Relaxed structures: Mn2AlO4

Biaxial strain was applied to Mn2AlO4 in the (001) plane. Positive strain is tensile. Indices refer to the conventional cell of the ordered crystal (I41/amd). The atoms and the rest of the lattice relaxed, so that the only stress is the imposed one.

Mn2AlO4 (Imma), +0.5% biaxial strain in the (001) plane, spin-polarized, relaxed in PBE:
{"group": "Imma", "cell": {"a": 6.101, "b": 6.101, "c": 8.024}, "sites": [["Al", "4e", 0, 0.25, 0.6249], ["Mn", "4a", 0, 0, 0], ["Mn", "4c", 0.25, 0.25, 0.25], ["O", "8h", 0, 0.0032, 0.7516], ["O", "8i", 0.2469, 0.25, 0.4982]]}

Mn2AlO4 (Imma), +1% biaxial strain in the (001) plane, spin-polarized, relaxed in PBE:
{"group": "I4_1/amd", "origin": 2, "cell": {"a": 6.132, "c": 7.988}, "sites": [["Al", "4a", 0, 0.25, 0.875], ["Mn", "8d", 0, 0, 0.5], ["O", "16h", 0, 0.0027, 0.749]]}

Mn2AlO4 (Imma), +1.5% biaxial strain in the (001) plane, spin-polarized, relaxed in PBE:
{"group": "I4_1/amd", "origin": 2, "cell": {"a": 6.162, "c": 7.953}, "sites": [["Al", "4a", 0, 0.25, 0.875], ["Mn", "8d", 0, 0, 0.5], ["O", "16h", 0, 0.0023, 0.7497]]}

Mn2AlO4 (Imma), +1.5% biaxial strain in the (001) plane, other dimensions held, spin-polarized, relaxed in PBE:
{"group": "Imma", "cell": {"a": 6.162, "b": 6.162, "c": 8.059}, "sites": [["Al", "4e", 0, 0.25, 0.6248], ["Mn", "4a", 0, 0, 0], ["Mn", "4c", 0.25, 0.25, 0.25], ["O", "8h", 0, 0.0039, 0.7519], ["O", "8i", 0.2462, 0.25, 0.4977]]}
